Relaxed structures: MgZn2O3

The Mg and Zn atoms of MgZn2O3 were arranged in different patterns on the sites that they share. All patterns used one cell of 12 atoms with 6 of these sites, and the atoms and the lattice relaxed.

MgZn2O3 (C2/m), C2/m order with 50% unlike pairs, relaxed in PBEsol (GPAW):
{"group": "C2/m", "cell": {"a": 15.606, "b": 3.009, "c": 5.203, "beta": 109.44}, "sites": [["Mg", "4i", 0.0827, 0.5, 0.2498], ["O", "2a", 0, 0, 0], ["O", "2d", 0, 0.5, 0.5], ["O", "4i", 0.1649, 0, 0.495], ["O", "4i", 0.1665, 0.5, 0.0028], ["Zn", "4i", 0.0836, 0, 0.751], ["Zn", "4i", 0.2482, 0.5, 0.7482]]}

MgZn2O3 (C2/m), C2/m order with 44% unlike pairs, relaxed in PBEsol (GPAW):
{"group": "C2/m", "cell": {"a": 15.604, "b": 3.011, "c": 5.195, "beta": 109.36}, "sites": [["Mg", "4i", 0.1657, 0.5, 0.3319], ["O", "4i", 0.0842, 0.5, 0.9183], ["O", "4i", 0.0845, 0, 0.4152], ["O", "4i", 0.2489, 0, 0.2551], ["Zn", "2a", 0, 0, 0], ["Zn", "2d", 0, 0.5, 0.5], ["Zn", "4i", 0.168, 0, 0.8338]]}
